Relaxed structures: SrCa2LaNi

In SrCa2LaNi, every Ni atom was replaced by Ru, Rh or Ir. Each began in the structure of SrCa2LaNi, and the atoms and the lattice relaxed within its symmetry.

SrCa2LaNi (P4/mmm), relaxed in LDA (VASP):
{"group": "P4/mmm", "cell": {"a": 5.613, "c": 5.235}, "sites": [["Ca", "2e", 0, 0.5, 0.5], ["La", "1c", 0.5, 0.5, 0], ["Ni", "1d", 0.5, 0.5, 0.5], ["Sr", "1a", 0, 0, 0]]}

SrCa2LaNi (P4/mmm), relaxed in MS-B86bl (VASP):
{"group": "P4/mmm", "cell": {"a": 5.912, "c": 5.357}, "sites": [["Ca", "2e", 0, 0.5, 0.5], ["La", "1c", 0.5, 0.5, 0], ["Ni", "1d", 0.5, 0.5, 0.5], ["Sr", "1a", 0, 0, 0]]}

SrCa2LaNi (P4/mmm), relaxed in r2SCAN+rVV10 (our DFT code):
{"group": "P4/mmm", "cell": {"a": 5.815, "c": 5.31}, "sites": [["Ca", "2e", 0, 0.5, 0.5], ["La", "1c", 0.5, 0.5, 0], ["Ni", "1d", 0.5, 0.5, 0.5], ["Sr", "1a", 0, 0, 0]]}

SrCa2LaNi (P4/mmm), relaxed in HISS (our DFT code):
{"group": "P4/mmm", "cell": {"a": 5.901, "c": 5.36}, "sites": [["Ca", "2e", 0, 0.5, 0.5], ["La", "1c", 0.5, 0.5, 0], ["Ni", "1d", 0.5, 0.5, 0.5], ["Sr", "1a", 0, 0, 0]]}

SrCa2LaNi (P4/mmm), relaxed in HSE06 (our DFT code):
{"group": "P4/mmm", "cell": {"a": 5.867, "c": 5.361}, "sites": [["Ca", "2e", 0, 0.5, 0.5], ["La", "1c", 0.5, 0.5, 0], ["Ni", "1d", 0.5, 0.5, 0.5], ["Sr", "1a", 0, 0, 0]]}

SrCa2LaNi (P4/mmm), relaxed in vdW-DF (SIESTA):
{"group": "P4/mmm", "cell": {"a": 5.774, "c": 5.459}, "sites": [["Ca", "2e", 0, 0.5, 0.5], ["La", "1c", 0.5, 0.5, 0], ["Ni", "1d", 0.5, 0.5, 0.5], ["Sr", "1a", 0, 0, 0]]}

SrCa2LaRu (P4/mmm), relaxed in LDA (VASP):
{"group": "P4/mmm", "cell": {"a": 5.666, "c": 5.15}, "sites": [["Ca", "2e", 0, 0.5, 0.5], ["La", "1c", 0.5, 0.5, 0], ["Ru", "1d", 0.5, 0.5, 0.5], ["Sr", "1a", 0, 0, 0]]}

SrCa2LaRu (P4/mmm), relaxed in MS-B86bl (VASP):
{"group": "P4/mmm", "cell": {"a": 5.996, "c": 5.214}, "sites": [["Ca", "2e", 0, 0.5, 0.5], ["La", "1c", 0.5, 0.5, 0], ["Ru", "1d", 0.5, 0.5, 0.5], ["Sr", "1a", 0, 0, 0]]}

SrCa2LaRu (P4/mmm), relaxed in r2SCAN+rVV10 (our DFT code):
{"group": "P4/mmm", "cell": {"a": 5.86, "c": 5.197}, "sites": [["Ca", "2e", 0, 0.5, 0.5], ["La", "1c", 0.5, 0.5, 0], ["Ru", "1d", 0.5, 0.5, 0.5], ["Sr", "1a", 0, 0, 0]]}

SrCa2LaRu (P4/mmm), relaxed in HISS (our DFT code):
{"group": "P4/mmm", "cell": {"a": 5.914, "c": 5.26}, "sites": [["Ca", "2e", 0, 0.5, 0.5], ["La", "1c", 0.5, 0.5, 0], ["Ru", "1d", 0.5, 0.5, 0.5], ["Sr", "1a", 0, 0, 0]]}

SrCa2LaRu (P4/mmm), relaxed in HSE06 (our DFT code):
{"group": "P4/mmm", "cell": {"a": 5.892, "c": 5.262}, "sites": [["Ca", "2e", 0, 0.5, 0.5], ["La", "1c", 0.5, 0.5, 0], ["Ru", "1d", 0.5, 0.5, 0.5], ["Sr", "1a", 0, 0, 0]]}

SrCa2LaRu (P4/mmm), relaxed in vdW-DF (SIESTA):
{"group": "P4/mmm", "cell": {"a": 5.817, "c": 5.45}, "sites": [["Ca", "2e", 0, 0.5, 0.5], ["La", "1c", 0.5, 0.5, 0], ["Ru", "1d", 0.5, 0.5, 0.5], ["Sr", "1a", 0, 0, 0]]}

SrCa2LaRh (P4/mmm), relaxed in PBEsol (our DFT code):
{"group": "P4/mmm", "cell": {"a": 5.726, "c": 5.397}, "sites": [["Ca", "2e", 0, 0.5, 0.5], ["La", "1c", 0.5, 0.5, 0], ["Rh", "1d", 0.5, 0.5, 0.5], ["Sr", "1a", 0, 0, 0]]}

SrCa2LaRh (P4/mmm), relaxed in LDA (VASP):
{"group": "P4/mmm", "cell": {"a": 5.62, "c": 5.354}, "sites": [["Ca", "2e", 0, 0.5, 0.5], ["La", "1c", 0.5, 0.5, 0], ["Rh", "1d", 0.5, 0.5, 0.5], ["Sr", "1a", 0, 0, 0]]}

SrCa2LaRh (P4/mmm), relaxed in MS-B86bl (VASP):
{"group": "P4/mmm", "cell": {"a": 5.925, "c": 5.454}, "sites": [["Ca", "2e", 0, 0.5, 0.5], ["La", "1c", 0.5, 0.5, 0], ["Rh", "1d", 0.5, 0.5, 0.5], ["Sr", "1a", 0, 0, 0]]}

SrCa2LaRh (P4/mmm), relaxed in r2SCAN+rVV10 (our DFT code):
{"group": "P4/mmm", "cell": {"a": 5.791, "c": 5.446}, "sites": [["Ca", "2e", 0, 0.5, 0.5], ["La", "1c", 0.5, 0.5, 0], ["Rh", "1d", 0.5, 0.5, 0.5], ["Sr", "1a", 0, 0, 0]]}

SrCa2LaRh (P4/mmm), relaxed in HISS (our DFT code):
{"group": "P4/mmm", "cell": {"a": 5.87, "c": 5.48}, "sites": [["Ca", "2e", 0, 0.5, 0.5], ["La", "1c", 0.5, 0.5, 0], ["Rh", "1d", 0.5, 0.5, 0.5], ["Sr", "1a", 0, 0, 0]]}

SrCa2LaRh (P4/mmm), relaxed in HSE06 (our DFT code):
{"group": "P4/mmm", "cell": {"a": 5.85, "c": 5.474}, "sites": [["Ca", "2e", 0, 0.5, 0.5], ["La", "1c", 0.5, 0.5, 0], ["Rh", "1d", 0.5, 0.5, 0.5], ["Sr", "1a", 0, 0, 0]]}

SrCa2LaRh (P4/mmm), relaxed in vdW-DF (SIESTA):
{"group": "P4/mmm", "cell": {"a": 5.777, "c": 5.621}, "sites": [["Ca", "2e", 0, 0.5, 0.5], ["La", "1c", 0.5, 0.5, 0], ["Rh", "1d", 0.5, 0.5, 0.5], ["Sr", "1a", 0, 0, 0]]}

SrCa2LaIr (P4/mmm), relaxed in LDA (VASP):
{"group": "P4/mmm", "cell": {"a": 5.607, "c": 5.439}, "sites": [["Ca", "2e", 0, 0.5, 0.5], ["Ir", "1d", 0.5, 0.5, 0.5], ["La", "1c", 0.5, 0.5, 0], ["Sr", "1a", 0, 0, 0]]}

SrCa2LaIr (P4/mmm), relaxed in MS-B86bl (VASP):
{"group": "P4/mmm", "cell": {"a": 5.886, "c": 5.493}, "sites": [["Ca", "2e", 0, 0.5, 0.5], ["Ir", "1d", 0.5, 0.5, 0.5], ["La", "1c", 0.5, 0.5, 0], ["Sr", "1a", 0, 0, 0]]}

SrCa2LaIr (P4/mmm), relaxed in r2SCAN+rVV10 (our DFT code):
{"group": "P4/mmm", "cell": {"a": 5.758, "c": 5.503}, "sites": [["Ca", "2e", 0, 0.5, 0.5], ["Ir", "1d", 0.5, 0.5, 0.5], ["La", "1c", 0.5, 0.5, 0], ["Sr", "1a", 0, 0, 0]]}

SrCa2LaIr (P4/mmm), relaxed in HISS (our DFT code):
{"group": "P4/mmm", "cell": {"a": 5.828, "c": 5.536}, "sites": [["Ca", "2e", 0, 0.5, 0.5], ["Ir", "1d", 0.5, 0.5, 0.5], ["La", "1c", 0.5, 0.5, 0], ["Sr", "1a", 0, 0, 0]]}

SrCa2LaIr (P4/mmm), relaxed in vdW-DF (SIESTA):
{"group": "P4/mmm", "cell": {"a": 5.774, "c": 5.611}, "sites": [["Ca", "2e", 0, 0.5, 0.5], ["Ir", "1d", 0.5, 0.5, 0.5], ["La", "1c", 0.5, 0.5, 0], ["Sr", "1a", 0, 0, 0]]}

SrCa2LaRh (P4/mmm), held on the lattice of SrCa2LaNi, relaxed in r2SCAN (our DFT code):
{"group": "P4/mmm", "cell": {"a": 5.849, "c": 5.328}, "sites": [["Ca", "2e", 0, 0.5, 0.5], ["La", "1c", 0.5, 0.5, 0], ["Rh", "1d", 0.5, 0.5, 0.5], ["Sr", "1a", 0, 0, 0]]}

SrCa2LaRh (P4/mmm), held on the lattice of SrCa2LaNi, relaxed in PBEsol (our DFT code):
{"group": "P4/mmm", "cell": {"a": 5.723, "c": 5.29}, "sites": [["Ca", "2e", 0, 0.5, 0.5], ["La", "1c", 0.5, 0.5, 0], ["Rh", "1d", 0.5, 0.5, 0.5], ["Sr", "1a", 0, 0, 0]]}

SrCa2LaRh (P4/mmm), held on the lattice of SrCa2LaNi, relaxed in LDA (VASP):
{"group": "P4/mmm", "cell": {"a": 5.613, "c": 5.235}, "sites": [["Ca", "2e", 0, 0.5, 0.5], ["La", "1c", 0.5, 0.5, 0], ["Rh", "1d", 0.5, 0.5, 0.5], ["Sr", "1a", 0, 0, 0]]}

SrCa2LaRh (P4/mmm), held on the lattice of SrCa2LaNi, relaxed in MS-B86bl (VASP):
{"group": "P4/mmm", "cell": {"a": 5.912, "c": 5.357}, "sites": [["Ca", "2e", 0, 0.5, 0.5], ["La", "1c", 0.5, 0.5, 0], ["Rh", "1d", 0.5, 0.5, 0.5], ["Sr", "1a", 0, 0, 0]]}

SrCa2LaRh (P4/mmm), held on the lattice of SrCa2LaNi, relaxed in r2SCAN+rVV10 (our DFT code):
{"group": "P4/mmm", "cell": {"a": 5.815, "c": 5.31}, "sites": [["Ca", "2e", 0, 0.5, 0.5], ["La", "1c", 0.5, 0.5, 0], ["Rh", "1d", 0.5, 0.5, 0.5], ["Sr", "1a", 0, 0, 0]]}

SrCa2LaRh (P4/mmm), held on the lattice of SrCa2LaNi, relaxed in HISS (our DFT code):
{"group": "P4/mmm", "cell": {"a": 5.901, "c": 5.36}, "sites": [["Ca", "2e", 0, 0.5, 0.5], ["La", "1c", 0.5, 0.5, 0], ["Rh", "1d", 0.5, 0.5, 0.5], ["Sr", "1a", 0, 0, 0]]}

SrCa2LaRh (P4/mmm), held on the lattice of SrCa2LaNi, relaxed in HSE06 (our DFT code):
{"group": "P4/mmm", "cell": {"a": 5.867, "c": 5.361}, "sites": [["Ca", "2e", 0, 0.5, 0.5], ["La", "1c", 0.5, 0.5, 0], ["Rh", "1d", 0.5, 0.5, 0.5], ["Sr", "1a", 0, 0, 0]]}

SrCa2LaRh (P4/mmm), held on the lattice of SrCa2LaNi, relaxed in vdW-DF (SIESTA):
{"group": "P4/mmm", "cell": {"a": 5.777, "c": 5.458}, "sites": [["Ca", "2e", 0, 0.5, 0.5], ["La", "1c", 0.5, 0.5, 0], ["Rh", "1d", 0.5, 0.5, 0.5], ["Sr", "1a", 0, 0, 0]]}
